Relaxed structures: HfSn2PtS8

Biaxial strain was applied to HfSn2PtS8 in the (0001) plane. Positive strain is tensile. Indices refer to the conventional cell of the ordered crystal (P3m1). The atoms and the rest of the lattice relaxed, so that the only stress is the imposed one.

HfSn2PtS8 (P3m1), relaxed in rev-vdW-DF2 (VASP):
{"group": "P3m1", "cell": {"a": 3.634, "c": 22.945}, "sites": [["Hf", "1b", "1/3", "2/3", 0.8131], ["Pt", "1b", "1/3", "2/3", 0.3139], ["S", "1a", 0, 0, 0.0043], ["S", "1a", 0, 0, 0.2615], ["S", "1a", 0, 0, 0.488], ["S", "1a", 0, 0, 0.7501], ["S", "1b", "1/3", "2/3", 0.1351], ["S", "1b", "1/3", "2/3", 0.6188], ["S", "1c", "2/3", "1/3", 0.3659], ["S", "1c", "2/3", "1/3", 0.8759], ["Sn", "1c", "2/3", "1/3", 0.0698], ["Sn", "1c", "2/3", "1/3", 0.5535]]}

HfSn2PtS8 (P3m1), relaxed in LDA (GPAW):
{"group": "P3m1", "cell": {"a": 3.583, "c": 22.225}, "sites": [["Hf", "1b", "1/3", "2/3", 0.8134], ["Pt", "1b", "1/3", "2/3", 0.3149], ["S", "1a", 0, 0, 0.0035], ["S", "1a", 0, 0, 0.262], ["S", "1a", 0, 0, 0.4852], ["S", "1a", 0, 0, 0.7488], ["S", "1b", "1/3", "2/3", 0.1366], ["S", "1b", "1/3", "2/3", 0.6184], ["S", "1c", "2/3", "1/3", 0.3673], ["S", "1c", "2/3", "1/3", 0.8777], ["Sn", "1c", "2/3", "1/3", 0.0702], ["Sn", "1c", "2/3", "1/3", 0.552]]}

HfSn2PtS8 (P3m1), +1.2% biaxial strain in the (0001) plane, relaxed in r2SCAN+rVV10 (VASP):
{"group": "P3m1", "cell": {"a": 3.663, "c": 22.98}, "sites": [["Hf", "1b", "1/3", "2/3", 0.8131], ["Pt", "1b", "1/3", "2/3", 0.3138], ["S", "1a", 0, 0, 0.0061], ["S", "1a", 0, 0, 0.2627], ["S", "1a", 0, 0, 0.4898], ["S", "1a", 0, 0, 0.7514], ["S", "1b", "1/3", "2/3", 0.1335], ["S", "1b", "1/3", "2/3", 0.6171], ["S", "1c", "2/3", "1/3", 0.3645], ["S", "1c", "2/3", "1/3", 0.8747], ["Sn", "1c", "2/3", "1/3", 0.0699], ["Sn", "1c", "2/3", "1/3", 0.5535]]}

HfSn2PtS8 (P3m1), +1.2% biaxial strain in the (0001) plane, relaxed in rev-vdW-DF2 (VASP):
{"group": "P3m1", "cell": {"a": 3.678, "c": 22.707}, "sites": [["Hf", "1b", "1/3", "2/3", 0.8128], ["Pt", "1b", "1/3", "2/3", 0.3144], ["S", "1a", 0, 0, 0.005], ["S", "1a", 0, 0, 0.2624], ["S", "1a", 0, 0, 0.4871], ["S", "1a", 0, 0, 0.7501], ["S", "1b", "1/3", "2/3", 0.1359], ["S", "1b", "1/3", "2/3", 0.6179], ["S", "1c", "2/3", "1/3", 0.3658], ["S", "1c", "2/3", "1/3", 0.8754], ["Sn", "1c", "2/3", "1/3", 0.0705], ["Sn", "1c", "2/3", "1/3", 0.5526]]}

HfSn2PtS8 (P3m1), +2.4% biaxial strain in the (0001) plane, relaxed in r2SCAN+rVV10 (VASP):
{"group": "P3m1", "cell": {"a": 3.707, "c": 22.743}, "sites": [["Hf", "1b", "1/3", "2/3", 0.8129], ["Pt", "1b", "1/3", "2/3", 0.3141], ["S", "1a", 0, 0, 0.0067], ["S", "1a", 0, 0, 0.2635], ["S", "1a", 0, 0, 0.489], ["S", "1a", 0, 0, 0.7514], ["S", "1b", "1/3", "2/3", 0.1341], ["S", "1b", "1/3", "2/3", 0.6164], ["S", "1c", "2/3", "1/3", 0.3644], ["S", "1c", "2/3", "1/3", 0.8742], ["Sn", "1c", "2/3", "1/3", 0.0705], ["Sn", "1c", "2/3", "1/3", 0.5528]]}

HfSn2PtS8 (P3m1), +2.4% biaxial strain in the (0001) plane, relaxed in rev-vdW-DF2 (VASP):
{"group": "P3m1", "cell": {"a": 3.721, "c": 22.464}, "sites": [["Hf", "1b", "1/3", "2/3", 0.8126], ["Pt", "1b", "1/3", "2/3", 0.3148], ["S", "1a", 0, 0, 0.0057], ["S", "1a", 0, 0, 0.2633], ["S", "1a", 0, 0, 0.4862], ["S", "1a", 0, 0, 0.7501], ["S", "1b", "1/3", "2/3", 0.1366], ["S", "1b", "1/3", "2/3", 0.6171], ["S", "1c", "2/3", "1/3", 0.3658], ["S", "1c", "2/3", "1/3", 0.8749], ["Sn", "1c", "2/3", "1/3", 0.0712], ["Sn", "1c", "2/3", "1/3", 0.5518]]}

HfSn2PtS8 (P3m1), +3.6% biaxial strain in the (0001) plane, relaxed in r2SCAN+rVV10 (VASP):
{"group": "P3m1", "cell": {"a": 3.75, "c": 22.497}, "sites": [["Hf", "1b", "1/3", "2/3", 0.8126], ["Pt", "1b", "1/3", "2/3", 0.3145], ["S", "1a", 0, 0, 0.0075], ["S", "1a", 0, 0, 0.2643], ["S", "1a", 0, 0, 0.4882], ["S", "1a", 0, 0, 0.7514], ["S", "1b", "1/3", "2/3", 0.1349], ["S", "1b", "1/3", "2/3", 0.6155], ["S", "1c", "2/3", "1/3", 0.3643], ["S", "1c", "2/3", "1/3", 0.8737], ["Sn", "1c", "2/3", "1/3", 0.0712], ["Sn", "1c", "2/3", "1/3", 0.5519]]}

HfSn2PtS8 (P3m1), +3.6% biaxial strain in the (0001) plane, relaxed in rev-vdW-DF2 (VASP):
{"group": "P3m1", "cell": {"a": 3.765, "c": 22.215}, "sites": [["Hf", "1b", "1/3", "2/3", 0.8123], ["Pt", "1b", "1/3", "2/3", 0.3151], ["S", "1a", 0, 0, 0.0064], ["S", "1a", 0, 0, 0.2641], ["S", "1a", 0, 0, 0.4853], ["S", "1a", 0, 0, 0.75], ["S", "1b", "1/3", "2/3", 0.1374], ["S", "1b", "1/3", "2/3", 0.6164], ["S", "1c", "2/3", "1/3", 0.3657], ["S", "1c", "2/3", "1/3", 0.8744], ["Sn", "1c", "2/3", "1/3", 0.0719], ["Sn", "1c", "2/3", "1/3", 0.5511]]}

HfSn2PtS8 (P3m1), +3.6% biaxial strain in the (0001) plane, relaxed in LDA (GPAW):
{"group": "P3m1", "cell": {"a": 3.712, "c": 21.48}, "sites": [["Hf", "1b", "1/3", "2/3", 0.8123], ["Pt", "1b", "1/3", "2/3", 0.316], ["S", "1a", 0, 0, 0.006], ["S", "1a", 0, 0, 0.2646], ["S", "1a", 0, 0, 0.4824], ["S", "1a", 0, 0, 0.7485], ["S", "1b", "1/3", "2/3", 0.1393], ["S", "1b", "1/3", "2/3", 0.6159], ["S", "1c", "2/3", "1/3", 0.3669], ["S", "1c", "2/3", "1/3", 0.8759], ["Sn", "1c", "2/3", "1/3", 0.0727], ["Sn", "1c", "2/3", "1/3", 0.5495]]}

HfSn2PtS8 (P3m1), +3.6% biaxial strain in the (0001) plane, other dimensions held, relaxed in r2SCAN+rVV10 (VASP):
{"group": "P3m1", "cell": {"a": 3.75, "c": 23.212}, "sites": [["Hf", "1b", "1/3", "2/3", 0.8131], ["Pt", "1b", "1/3", "2/3", 0.3142], ["S", "1a", 0, 0, 0.0093], ["S", "1a", 0, 0, 0.2654], ["S", "1a", 0, 0, 0.4898], ["S", "1a", 0, 0, 0.7536], ["S", "1b", "1/3", "2/3", 0.1331], ["S", "1b", "1/3", "2/3", 0.6136], ["S", "1c", "2/3", "1/3", 0.3627], ["S", "1c", "2/3", "1/3", 0.8725], ["Sn", "1c", "2/3", "1/3", 0.0712], ["Sn", "1c", "2/3", "1/3", 0.5517]]}

HfSn2PtS8 (P3m1), +3.6% biaxial strain in the (0001) plane, other dimensions held, relaxed in rev-vdW-DF2 (VASP):
{"group": "P3m1", "cell": {"a": 3.765, "c": 22.947}, "sites": [["Hf", "1b", "1/3", "2/3", 0.8125], ["Pt", "1b", "1/3", "2/3", 0.315], ["S", "1a", 0, 0, 0.0083], ["S", "1a", 0, 0, 0.2655], ["S", "1a", 0, 0, 0.487], ["S", "1a", 0, 0, 0.7521], ["S", "1b", "1/3", "2/3", 0.1355], ["S", "1b", "1/3", "2/3", 0.6143], ["S", "1c", "2/3", "1/3", 0.3642], ["S", "1c", "2/3", "1/3", 0.8728], ["Sn", "1c", "2/3", "1/3", 0.072], ["Sn", "1c", "2/3", "1/3", 0.5507]]}
